Mo3ReS5TeSe2 (Pm)

This crystal was modelled from Mo3ReS5Se3 (Pm; itself made from MoS2 by substitution) by replacing 33.3% of the Se by Te in an ordered pattern.

Method
rev-vdW-DF2: plane-wave DFT (VASP), gave the structure

Computing times, on virtual CPUs of a shared server
Method | k-points | One run
rev-vdW-DF2 (VASP) | 5×9×3 | 3.2 min on 12 CPUs
r2SCAN (VASP) | 5×9×3 | 10 min on 4 CPUs
One run is the wall time to compute the 12-atom cell from scratch, at fixed geometry with those k-points, plus any analysis of its bands, orbitals and charges, which differs between methods.

The density of states is a broadened average over interpolated bands, and can be 20% or more from the value at the Fermi level itself. The formation energy's elemental references include the S8 molecule.

Structure
The crystal is monoclinic (Pm). Its primitive cell in fractional coordinates:
a, b, c = 5.606, 3.256, 12.724 Å; α, β, γ = 90°, 88.89°, 90°
S 0.3164 0.5 0.3558
S 0.1717 0 0.8843
S 0.3258 0.5 0.1228
S 0.6735 0.5 0.8865
S 0.8281 0 0.1176
Te 0.1852 0 0.612
Se 0.6831 0.5 0.6311
Se 0.8154 0 0.3784
Mo 0.3465 0.5 0.7663
Mo 0.6697 0.5 0.2399
Mo 0.8417 0 0.7656
Re 0.1429 0 0.2399

Stability
Its rev-vdW-DF2 energy of mixing from Mo3ReS5Se3 and Mo3ReS5Te3 in the Pm structure is +3 meV/atom.

Properties
Property | rev-vdW-DF2
Formation energy (eV/atom) | −0.673
Volume per atom (Å³) | 19.35
Density of states within 0.4 eV of E_F (states/eV per atom) | 0.28

It has no band gap in rev-vdW-DF2, and the states at the Fermi level are mainly Re d and Mo d.